Relaxed structures: In4Ga3AlN8

One point defect at a time was put into In4Ga3AlN8: N vacancy (next to 1 Ga and 3 In); Al-on-In antisite (site 1 of 3); N interstitial. The perfect cell has 32 atoms. Its lattice was held, and the atoms relaxed.

In4Ga3AlN8 (P-4), relaxed in PBE (VASP):
{"group": "P-4", "cell": {"a": 4.781, "c": 9.529}, "sites": [["Al", "1b", 0, 0, 0.5], ["Ga", "1d", 0.5, 0.5, 0.5], ["Ga", "2g", 0, 0.5, 0.7335], ["In", "1a", 0, 0, 0], ["In", "1c", 0.5, 0.5, 0], ["In", "2g", 0, 0.5, 0.2665], ["N", "4h", 0.2261, 0.2611, 0.6067], ["N", "4h", 0.2324, 0.7315, 0.8589]]}

A neutral N vacancy (next to 1 Ga and 3 In) in In4Ga3AlN8 (P-4), 32-atom cell, relaxed in PBE (VASP):
31
Lattice="-4.7814 4.7814 0 -4.7814 -4.7814 0 4.7814 0 9.5294" pbc="T T T"
In -2.435 -2.291 0.043
In -4.705 -0.023 0.02
N -5.893 1.291 1.316
N -1.092 1.302 1.347
N -3.671 3.495 1.343
In -2.466 -0.085 2.425
In -7.169 0.001 2.507
Ga -4.782 2.389 2.527
Ga -4.898 -2.511 2.678
N -1.099 -1.246 3.717
N -3.696 1.224 3.71
N -3.682 -3.546 3.763
N -5.866 -1.234 3.753
Ga -2.379 -2.374 4.778
Al -4.765 0.005 4.767
Al -0.016 -0.021 4.765
Ga -2.415 2.364 4.766
N -1.236 -3.693 5.769
N -3.526 -1.072 5.793
N 1.246 -1.09 5.765
N -1.244 1.084 5.773
In 0.003 -2.39 7.01
Ga -2.378 0.018 7.009
Ga 2.399 0.006 6.976
In -0.003 2.394 7.001
N -1.26 -1.09 8.201
N -3.473 1.143 8.21
N 1.303 1.125 8.171
N -1.276 3.689 8.179
In -2.382 -2.371 9.522
In -4.76 0.008 9.523

A neutral Al-on-In antisite (site 1 of 3) in In4Ga3AlN8 (P-4), 32-atom cell, relaxed in PBE (VASP):
{"group": "I-4", "cell": {"a": 6.762, "c": 19.059}, "sites": [["Al", "2a", 0, 0, 0], ["Al", "4e", 0, 0, 0.2527], ["Ga", "2c", 0, 0.5, 0.25], ["Ga", "2d", 0, 0.5, 0.75], ["Ga", "8g", 0.2457, 0.7537, 0.8693], ["In", "2b", 0, 0, 0.5], ["In", "4f", 0, 0.5, 0.0002], ["In", "8g", 0.2446, 0.7544, 0.1306], ["N", "8g", 0.0171, 0.7523, 0.3065], ["N", "8g", 0.0172, 0.2509, 0.5705], ["N", "8g", 0.0175, 0.759, 0.8028], ["N", "8g", 0.0186, 0.2273, 0.0626]]}

A neutral N interstitial in In4Ga3AlN8 (P-4), 32-atom cell, spin-polarized, relaxed in PBE (VASP):
33
Lattice="-4.7814 4.7814 0 -4.7814 -4.7814 0 4.7814 0 9.5294" pbc="T T T"
N -3.668 -1.375 1.244
N -5.953 1.247 1.203
N -1.061 1.245 1.3
N -3.634 3.498 1.276
Ga -4.856 2.406 2.313
In -2.318 -0.128 2.36
Ga -4.736 -2.447 2.499
In -7.122 -0.04 2.499
N -3.988 0.938 3.295
N -3.65 -3.577 3.682
N -5.819 -1.303 3.702
N -1.03 -1.283 3.69
N -3.519 1.346 4.524
Ga -2.361 -2.451 4.715
Al 0.076 -0.018 4.734
Al -4.78 -0.085 4.777
Ga -2.138 2.528 4.942
N -1.264 -3.748 5.745
N -3.484 -1.177 5.74
N 1.312 -1.024 5.816
N -1.1 1.05 5.82
In 0.039 -2.431 6.867
Ga -2.338 -0.047 6.905
Ga 2.427 0.021 7.016
In 0.12 2.345 7.038
N -1.244 -1.166 8.112
N -3.48 1.061 8.057
N -1.23 3.644 8.141
N 1.354 1.078 8.246
In -4.726 -0.003 9.447
In -2.408 2.345 9.383
In -2.32 -2.396 9.511
In 0.005 -0.051 9.47
